Relaxed structures: Ti2Ga

In Ti2Ga, one Ti atom in 18 was replaced by Zr or W. All runs used one cell of 27 atoms, in which the atoms and the lattice relaxed.

Ti2Ga (I4/mmm), relaxed in r2SCAN:
{"group": "I4/mmm", "cell": {"a": 3.186, "c": 9.556}, "sites": [["Ga", "2a", 0, 0, 0], ["Ti", "4e", 0, 0, 0.3359]]}

Ti2Ga (I4/mmm), relaxed in PBEsol:
{"group": "I4/mmm", "cell": {"a": 3.176, "c": 9.41}, "sites": [["Ga", "2a", 0, 0, 0], ["Ti", "4e", 0, 0, 0.3355]]}

Ti2Ga (I4/mmm), relaxed in HSE06:
{"group": "I4/mmm", "cell": {"a": 3.165, "c": 9.634}, "sites": [["Ga", "2a", 0, 0, 0], ["Ti", "4e", 0, 0, 0.3352]]}

Zr substituting for Ti in Ti2Ga (I4/mmm), 1 in 18, relaxed in r2SCAN:
{"group": "I4mm", "cell": {"a": 9.603, "c": 9.624}, "sites": [["Ga", "2a", 0, 0, 0.6617], ["Ga", "8c", 0.1719, 0.1719, 0.1727], ["Ga", "8d", 0, 0.3315, 0.665], ["Ti", "2a", 0, 0, 0.331], ["Ti", "8c", 0.1659, 0.1659, 0.8293], ["Ti", "8c", 0.1675, 0.1675, 0.4997], ["Ti", "8d", 0, 0.3344, 0.0026], ["Ti", "8d", 0, 0.3352, 0.3297], ["Zr", "2a", 0, 0, 0.0114]]}

Zr substituting for Ti in Ti2Ga (I4/mmm), 1 in 18, relaxed in PBEsol:
{"group": "I4mm", "cell": {"a": 9.577, "c": 9.461}, "sites": [["Ga", "2a", 0, 0, 0.6664], ["Ga", "8c", 0.1725, 0.1725, 0.1698], ["Ga", "8d", 0, 0.3309, 0.6664], ["Ti", "2a", 0, 0, 0.329], ["Ti", "8c", 0.1659, 0.1659, 0.4995], ["Ti", "8c", 0.1669, 0.1669, 0.8312], ["Ti", "8d", 0, 0.3342, 0.3294], ["Ti", "8d", 0, 0.3359, 0.0022], ["Zr", "2a", 0, 0, 0.0105]]}

Zr substituting for Ti in Ti2Ga (I4/mmm), 1 in 18, relaxed in HSE06:
{"group": "I4mm", "cell": {"a": 9.539, "c": 9.707}, "sites": [["Ga", "2a", 0, 0, 0.6615], ["Ga", "8c", 0.1718, 0.1718, 0.1726], ["Ga", "8d", 0, 0.3316, 0.6651], ["Ti", "2a", 0, 0, 0.3321], ["Ti", "8c", 0.1659, 0.1659, 0.8297], ["Ti", "8c", 0.1677, 0.1677, 0.4991], ["Ti", "8d", 0, 0.3342, 0.0017], ["Ti", "8d", 0, 0.3351, 0.3306], ["Zr", "2a", 0, 0, 0.0112]]}

W substituting for Ti in Ti2Ga (I4/mmm), 1 in 18, relaxed in r2SCAN:
{"group": "I4mm", "cell": {"a": 9.666, "c": 9.283}, "sites": [["Ga", "2a", 0, 0, 0.6768], ["Ga", "8c", 0.165, 0.165, 0.1601], ["Ga", "8d", 0, 0.3314, 0.6697], ["Ti", "2a", 0, 0, 0.3258], ["Ti", "8c", 0.1641, 0.1641, 0.5035], ["Ti", "8c", 0.1687, 0.1687, 0.8347], ["Ti", "8d", 0, 0.3319, 0.3299], ["Ti", "8d", 0, 0.3382, 0.003], ["W", "2a", 0, 0, 0.9938]]}

W substituting for Ti in Ti2Ga (I4/mmm), 1 in 18, relaxed in PBEsol:
{"group": "I4mm", "cell": {"a": 9.646, "c": 9.121}, "sites": [["Ga", "2a", 0, 0, 0.674], ["Ga", "8c", 0.1657, 0.1657, 0.1619], ["Ga", "8d", 0, 0.3311, 0.6688], ["Ti", "2a", 0, 0, 0.326], ["Ti", "8c", 0.1646, 0.1646, 0.5024], ["Ti", "8c", 0.168, 0.168, 0.8349], ["Ti", "8d", 0, 0.3327, 0.3303], ["Ti", "8d", 0, 0.3374, 0.0027], ["W", "2a", 0, 0, 0.996]]}

W substituting for Ti in Ti2Ga (I4/mmm), 1 in 18, relaxed in HSE06:
{"group": "I4mm", "cell": {"a": 9.601, "c": 9.377}, "sites": [["Ga", "2a", 0, 0, 0.6809], ["Ga", "8c", 0.1637, 0.1637, 0.1571], ["Ga", "8d", 0, 0.3316, 0.6712], ["Ti", "2a", 0, 0, 0.3275], ["Ti", "8c", 0.1637, 0.1637, 0.5044], ["Ti", "8c", 0.17, 0.17, 0.8358], ["Ti", "8d", 0, 0.3303, 0.3303], ["Ti", "8d", 0, 0.3401, 0.002], ["W", "2a", 0, 0, 0.9881]]}
